Relaxed structures: Zr3SnN

In Zr3SnN, one N atom in 6 was replaced by C, O or P. All runs used one cell of 30 atoms, in which the atoms and the lattice relaxed.

Zr3SnN (Cmcm), relaxed in r2SCAN (our DFT code):
{"group": "Cmcm", "cell": {"a": 3.47, "b": 11.791, "c": 8.982}, "sites": [["N", "4a", 0, 0, 0], ["Sn", "4c", 0, 0.2529, 0.75], ["Zr", "4c", 0, 0.0428, 0.25], ["Zr", "8f", 0, 0.3781, 0.0418]]}

Zr3SnN (Cmcm), relaxed in PBEsol (our DFT code):
{"group": "Cmcm", "cell": {"a": 3.407, "b": 11.753, "c": 8.952}, "sites": [["N", "4a", 0, 0, 0], ["Sn", "4c", 0, 0.2531, 0.75], ["Zr", "4c", 0, 0.0404, 0.25], ["Zr", "8f", 0, 0.3786, 0.0403]]}

Zr3SnN (Cmcm), relaxed in HSE06 (our DFT code):
{"group": "Cmcm", "cell": {"a": 3.437, "b": 11.789, "c": 8.966}, "sites": [["N", "4a", 0, 0, 0], ["Sn", "4c", 0, 0.253, 0.75], ["Zr", "4c", 0, 0.0421, 0.25], ["Zr", "8f", 0, 0.3787, 0.0409]]}

C substituting for N in Zr3SnN (Cmcm), 1 in 6, relaxed in r2SCAN (our DFT code):
{"group": "C2/m", "cell": {"a": 11.857, "b": 10.372, "c": 9.017, "beta": 90.26}, "sites": [["C", "2a", 0, 0, 0], ["N", "2c", 0, 0, 0.5], ["N", "4g", 0, 0.3331, 0], ["N", "4h", 0, 0.3334, 0.5], ["Sn", "4i", 0.2469, 0.5, 0.2497], ["Sn", "8j", 0.2467, 0.1664, 0.2503], ["Zr", "4i", 0.0426, 0, 0.2515], ["Zr", "4i", 0.1207, 0.5, 0.957], ["Zr", "4i", 0.1221, 0.5, 0.541], ["Zr", "8j", 0.0424, 0.3334, 0.2508], ["Zr", "8j", 0.122, 0.1668, 0.5413], ["Zr", "8j", 0.1225, 0.1677, 0.9571]]}

C substituting for N in Zr3SnN (Cmcm), 1 in 6, relaxed in PBEsol (our DFT code):
{"group": "C2/m", "cell": {"a": 11.793, "b": 10.209, "c": 8.982, "beta": 90.22}, "sites": [["C", "2a", 0, 0, 0], ["N", "2c", 0, 0, 0.5], ["N", "4g", 0, 0.3331, 0], ["N", "4h", 0, 0.3334, 0.5], ["Sn", "4i", 0.2471, 0.5, 0.2497], ["Sn", "8j", 0.2468, 0.1663, 0.2506], ["Zr", "4i", 0.0407, 0, 0.2512], ["Zr", "4i", 0.1205, 0.5, 0.9585], ["Zr", "4i", 0.1215, 0.5, 0.5395], ["Zr", "8j", 0.0405, 0.3334, 0.2505], ["Zr", "8j", 0.1214, 0.1668, 0.54], ["Zr", "8j", 0.1225, 0.168, 0.9587]]}

C substituting for N in Zr3SnN (Cmcm), 1 in 6, relaxed in N12 (VASP):
{"group": "C2/m", "cell": {"a": 11.705, "b": 10.236, "c": 8.973, "beta": 90.18}, "sites": [["C", "2a", 0, 0, 0], ["N", "2c", 0, 0, 0.5], ["N", "4g", 0, 0.3332, 0], ["N", "4h", 0, 0.3333, 0.5], ["Sn", "4i", 0.2484, 0.5, 0.2499], ["Sn", "8j", 0.2482, 0.1664, 0.2505], ["Zr", "4i", 0.041, 0, 0.2503], ["Zr", "4i", 0.1214, 0.5, 0.9594], ["Zr", "4i", 0.1221, 0.5, 0.5392], ["Zr", "8j", 0.041, 0.3335, 0.2503], ["Zr", "8j", 0.1221, 0.1667, 0.5394], ["Zr", "8j", 0.1229, 0.1673, 0.9595]]}

C substituting for N in Zr3SnN (Cmcm), 1 in 6, relaxed in HSE06 (our DFT code):
{"group": "C2/m", "cell": {"a": 11.881, "b": 10.244, "c": 9.012, "beta": 90.22}, "sites": [["C", "2a", 0, 0, 0], ["N", "2c", 0, 0, 0.5], ["N", "4g", 0, 0.3332, 0], ["N", "4h", 0, 0.3334, 0.5], ["Sn", "4i", 0.2469, 0.5, 0.2497], ["Sn", "8j", 0.2466, 0.1663, 0.2505], ["Zr", "4i", 0.0416, 0, 0.2511], ["Zr", "4i", 0.1199, 0.5, 0.9585], ["Zr", "4i", 0.121, 0.5, 0.5395], ["Zr", "8j", 0.0417, 0.3335, 0.2506], ["Zr", "8j", 0.1209, 0.1668, 0.5401], ["Zr", "8j", 0.1219, 0.1679, 0.9585]]}

O substituting for N in Zr3SnN (Cmcm), 1 in 6, relaxed in r2SCAN (our DFT code):
{"group": "C2/m", "cell": {"a": 11.697, "b": 10.493, "c": 8.964, "beta": 90.11}, "sites": [["N", "2c", 0, 0, 0.5], ["N", "4g", 0, 0.3343, 0], ["N", "4h", 0, 0.3334, 0.5], ["O", "2a", 0, 0, 0], ["Sn", "4i", 0.2488, 0.5, 0.7504], ["Sn", "8j", 0.2472, 0.1661, 0.7497], ["Zr", "4i", 0.0428, 0, 0.7474], ["Zr", "4i", 0.1222, 0.5, 0.4575], ["Zr", "4i", 0.1231, 0.5, 0.0418], ["Zr", "8j", 0.0439, 0.3338, 0.7499], ["Zr", "8j", 0.1225, 0.1673, 0.4577], ["Zr", "8j", 0.1234, 0.17, 0.0419]]}

O substituting for N in Zr3SnN (Cmcm), 1 in 6, relaxed in PBEsol (our DFT code):
{"group": "C2/m", "cell": {"a": 11.631, "b": 10.331, "c": 8.928, "beta": 90.07}, "sites": [["N", "2c", 0, 0, 0.5], ["N", "4g", 0, 0.3344, 0], ["N", "4h", 0, 0.3334, 0.5], ["O", "2a", 0, 0, 0], ["Sn", "4i", 0.2487, 0.5, 0.7503], ["Sn", "8j", 0.2474, 0.1662, 0.75], ["Zr", "4i", 0.0405, 0, 0.7474], ["Zr", "4i", 0.1219, 0.5, 0.459], ["Zr", "4i", 0.1225, 0.5, 0.0401], ["Zr", "8j", 0.0415, 0.3337, 0.7498], ["Zr", "8j", 0.1221, 0.1672, 0.4594], ["Zr", "8j", 0.1224, 0.1695, 0.0404]]}

O substituting for N in Zr3SnN (Cmcm), 1 in 6, relaxed in N12 (VASP):
{"group": "C2/m", "cell": {"a": 11.58, "b": 10.358, "c": 8.91, "beta": 90.06}, "sites": [["N", "2c", 0, 0, 0.5], ["N", "4g", 0, 0.3344, 0], ["N", "4h", 0, 0.3335, 0.5], ["O", "2a", 0, 0, 0], ["Sn", "4i", 0.2495, 0.5, 0.7505], ["Sn", "8j", 0.2483, 0.1663, 0.75], ["Zr", "4i", 0.0418, 0, 0.7472], ["Zr", "4i", 0.1224, 0.5, 0.4591], ["Zr", "4i", 0.1228, 0.5, 0.0404], ["Zr", "8j", 0.0424, 0.3338, 0.7496], ["Zr", "8j", 0.1226, 0.1672, 0.4591], ["Zr", "8j", 0.123, 0.17, 0.0406]]}

O substituting for N in Zr3SnN (Cmcm), 1 in 6, relaxed in HSE06 (our DFT code):
{"group": "C2/m", "cell": {"a": 11.654, "b": 10.442, "c": 8.933, "beta": 90.13}, "sites": [["N", "2c", 0, 0, 0.5], ["N", "4g", 0, 0.3344, 0], ["N", "4h", 0, 0.3334, 0.5], ["O", "2a", 0, 0, 0], ["Sn", "4i", 0.249, 0.5, 0.7505], ["Sn", "8j", 0.2475, 0.1661, 0.7497], ["Zr", "4i", 0.0429, 0, 0.7473], ["Zr", "4i", 0.1217, 0.5, 0.4581], ["Zr", "4i", 0.1226, 0.5, 0.0412], ["Zr", "8j", 0.0437, 0.3338, 0.75], ["Zr", "8j", 0.122, 0.1673, 0.4585], ["Zr", "8j", 0.1227, 0.1701, 0.0409]]}

P substituting for N in Zr3SnN (Cmcm), 1 in 6, relaxed in r2SCAN (our DFT code):
{"group": "C2/m", "cell": {"a": 11.728, "b": 10.626, "c": 9.093, "beta": 90.81}, "sites": [["N", "2c", 0, 0, 0.5], ["N", "4g", 0, 0.336, 0], ["N", "4h", 0, 0.3344, 0.5], ["P", "2a", 0, 0, 0], ["Sn", "4i", 0.2496, 0, 0.7517], ["Sn", "8j", 0.2448, 0.1636, 0.2534], ["Zr", "4i", 0.0452, 0, 0.2692], ["Zr", "4i", 0.1208, 0.5, 0.9521], ["Zr", "4i", 0.1236, 0.5, 0.5406], ["Zr", "8j", 0.0451, 0.3361, 0.2543], ["Zr", "8j", 0.1238, 0.1696, 0.544], ["Zr", "8j", 0.1295, 0.1825, 0.953]]}

P substituting for N in Zr3SnN (Cmcm), 1 in 6, relaxed in PBEsol (our DFT code):
{"group": "C2/m", "cell": {"a": 11.612, "b": 10.499, "c": 9.051, "beta": 90.77}, "sites": [["N", "2c", 0, 0, 0.5], ["N", "4g", 0, 0.3364, 0], ["N", "4h", 0, 0.3345, 0.5], ["P", "2a", 0, 0, 0], ["Sn", "4i", 0.2489, 0, 0.752], ["Sn", "8j", 0.2456, 0.1637, 0.2538], ["Zr", "4i", 0.0441, 0, 0.2685], ["Zr", "4i", 0.121, 0.5, 0.9539], ["Zr", "4i", 0.1232, 0.5, 0.5387], ["Zr", "8j", 0.0433, 0.3358, 0.2535], ["Zr", "8j", 0.123, 0.1693, 0.5424], ["Zr", "8j", 0.1297, 0.1827, 0.955]]}

P substituting for N in Zr3SnN (Cmcm), 1 in 6, relaxed in N12 (VASP):
{"group": "C2/m", "cell": {"a": 11.577, "b": 10.494, "c": 9.03, "beta": 90.61}, "sites": [["N", "2c", 0, 0, 0.5], ["N", "4g", 0, 0.3365, 0], ["N", "4h", 0, 0.3343, 0.5], ["P", "2a", 0, 0, 0], ["Sn", "4i", 0.2481, 0, 0.7517], ["Sn", "8j", 0.2467, 0.1637, 0.2531], ["Zr", "4i", 0.0443, 0, 0.2666], ["Zr", "4i", 0.1217, 0.5, 0.9553], ["Zr", "4i", 0.1234, 0.5, 0.5393], ["Zr", "8j", 0.0442, 0.3354, 0.2529], ["Zr", "8j", 0.1237, 0.1692, 0.5419], ["Zr", "8j", 0.1294, 0.1809, 0.9557]]}

P substituting for N in Zr3SnN (Cmcm), 1 in 6, relaxed in HSE06 (our DFT code):
{"group": "C2/m", "cell": {"a": 11.707, "b": 10.556, "c": 9.062, "beta": 90.81}, "sites": [["N", "2c", 0, 0, 0.5], ["N", "4g", 0, 0.3362, 0], ["N", "4h", 0, 0.3343, 0.5], ["P", "2a", 0, 0, 0], ["Sn", "4i", 0.2498, 0, 0.7514], ["Sn", "8j", 0.2446, 0.1635, 0.2534], ["Zr", "4i", 0.0446, 0, 0.2691], ["Zr", "4i", 0.12, 0.5, 0.9522], ["Zr", "4i", 0.1231, 0.5, 0.5403], ["Zr", "8j", 0.045, 0.3358, 0.2546], ["Zr", "8j", 0.1234, 0.1695, 0.5435], ["Zr", "8j", 0.129, 0.1827, 0.9533]]}
